Relaxed structures: CoNiCu3

In CoNiCu3, a fraction x of the Ni atoms was replaced by Pt. Every composition used one cell of 10 atoms with 2 of these sites, and the atoms and the lattice relaxed.

CoNiCu3 (Cm), spin-polarized, relaxed in r2SCAN (our DFT code):
{"group": "Cm", "cell": {"a": 4.304, "b": 2.487, "c": 10.485, "beta": 97.78}, "sites": [["Co", "2a", 0.1005, 0.5, 0.801], ["Cu", "2a", 0.0011, 0, 0.0035], ["Cu", "2a", 0.1996, 0, 0.5983], ["Cu", "2a", 0.2987, 0.5, 0.3966], ["Ni", "2a", 0.4001, 0, 0.2005]]}

CoNiCu3 (Cm), spin-polarized, relaxed in PBEsol (our DFT code):
{"group": "Cm", "cell": {"a": 4.29, "b": 2.475, "c": 10.363, "beta": 98.0}, "sites": [["Co", "2a", 0.1001, 0.5, 0.8008], ["Cu", "2a", 0.0003, 0, 0.0015], ["Cu", "2a", 0.2001, 0, 0.6003], ["Cu", "2a", 0.2995, 0.5, 0.3976], ["Ni", "2a", 0.4, 0, 0.1998]]}

CoNiCu3 (Cm), spin-polarized, relaxed in N12 (VASP):
{"group": "Cm", "cell": {"a": 4.303, "b": 2.486, "c": 10.425, "beta": 97.87}, "sites": [["Co", "2a", 0.0998, 0.5, 0.801], ["Cu", "2a", 0.0004, 0, 0.002], ["Cu", "2a", 0.1999, 0, 0.6005], ["Cu", "2a", 0.2999, 0.5, 0.3969], ["Ni", "2a", 0.4, 0, 0.1998]]}

Co2NiPtCu6 (Pm), spin-polarized, relaxed in N12 (VASP):
{"group": "Pm", "cell": {"a": 4.342, "b": 2.57, "c": 10.519, "beta": 97.02}, "sites": [["Co", "1a", 0.5977, 0, 0.7989], ["Co", "1b", 0.1003, 0.5, 0.7981], ["Cu", "1a", 0.2019, 0, 0.6023], ["Cu", "1a", 0.7997, 0, 0.4066], ["Cu", "1a", 0.9997, 0, 0.9924], ["Cu", "1b", 0.3061, 0.5, 0.4032], ["Cu", "1b", 0.4939, 0.5, 0.9958], ["Cu", "1b", 0.7008, 0.5, 0.6033], ["Ni", "1a", 0.4, 0, 0.1997], ["Pt", "1b", 0.8999, 0.5, 0.1997]]}

CoPtCu3 (Cm), spin-polarized, relaxed in r2SCAN (our DFT code):
{"group": "Cm", "cell": {"a": 4.526, "b": 2.611, "c": 10.641, "beta": 98.17}, "sites": [["Co", "2a", 0.401, 0, 0.2032], ["Cu", "2a", 0.0038, 0, 0.0108], ["Cu", "2a", 0.1963, 0, 0.5888], ["Cu", "2a", 0.2991, 0.5, 0.3976], ["Pt", "2a", 0.0998, 0.5, 0.7995]]}

CoPtCu3 (Cm), spin-polarized, relaxed in PBEsol (our DFT code):
{"group": "Cm", "cell": {"a": 4.504, "b": 2.6, "c": 10.503, "beta": 98.32}, "sites": [["Co", "2a", 0.0988, 0.5, 0.7963], ["Cu", "2a", 0.2014, 0, 0.6046], ["Cu", "2a", 0.3038, 0.5, 0.4119], ["Cu", "2a", 0.496, 0.5, 0.9875], ["Pt", "2a", 0.4, 0, 0.1998]]}
